Relaxed structures: GdTaO4

In GdTaO4, every Ta atom was replaced by V or Sb. Each began in the structure of GdTaO4, and the atoms and the lattice relaxed within its symmetry.

GdTaO4 (P2/c), spin-polarized, relaxed in HSE12s:
{"group": "P2/c", "cell": {"a": 5.158, "b": 5.507, "c": 5.334, "beta": 96.7}, "sites": [["Gd", "2e", 0, 0.2323, 0.75], ["O", "4g", 0.2534, 0.0907, 0.1058], ["O", "4g", 0.2737, 0.4365, 0.4953], ["Ta", "2f", 0.5, 0.3108, 0.25]]}

GdVO4 (P4/nbm), spin-polarized, relaxed in PBEsol:
{"group": "P4/nbm", "origin": 2, "cell": {"a": 5.479, "c": 4.736}, "sites": [["Gd", "2a", 0.25, 0.25, 0], ["O", "8m", 0.0802, 0.5802, 0.2629], ["V", "2d", 0.25, 0.75, 0.5]]}

GdVO4 (P4/nbm), spin-polarized, relaxed in HSE12s:
{"group": "P4/nbm", "origin": 2, "cell": {"a": 5.516, "c": 4.717}, "sites": [["Gd", "2a", 0.25, 0.25, 0], ["O", "8m", 0.0836, 0.5836, 0.266], ["V", "2d", 0.25, 0.75, 0.5]]}

GdSbO4 (P2/c), spin-polarized, relaxed in HSE12s:
{"group": "P2/c", "cell": {"a": 5.175, "b": 5.606, "c": 5.334, "beta": 96.84}, "sites": [["Gd", "2e", 0, 0.2095, 0.75], ["O", "4g", 0.2477, 0.1058, 0.1115], ["O", "4g", 0.2861, 0.4233, 0.5269], ["Sb", "2f", 0.5, 0.3298, 0.25]]}

GdVO4 (P2/c), held on the lattice of GdTaO4, spin-polarized, relaxed in PBEsol:
{"group": "P2/c", "cell": {"a": 5.149, "b": 5.474, "c": 5.331, "beta": 96.95}, "sites": [["Gd", "2e", 0, 0.2597, 0.75], ["O", "4g", 0.2705, 0.4267, 0.4653], ["O", "4g", 0.2719, 0.105, 0.1033], ["V", "2f", 0.5, 0.3005, 0.25]]}

GdVO4 (P2/c), held on the lattice of GdTaO4, spin-polarized, relaxed in HSE12s:
{"group": "P2/c", "cell": {"a": 5.158, "b": 5.508, "c": 5.334, "beta": 96.68}, "sites": [["Gd", "2e", 0, 0.2634, 0.75], ["O", "4g", 0.2702, 0.4212, 0.4464], ["O", "4g", 0.2815, 0.105, 0.092], ["V", "2f", 0.5, 0.29, 0.25]]}
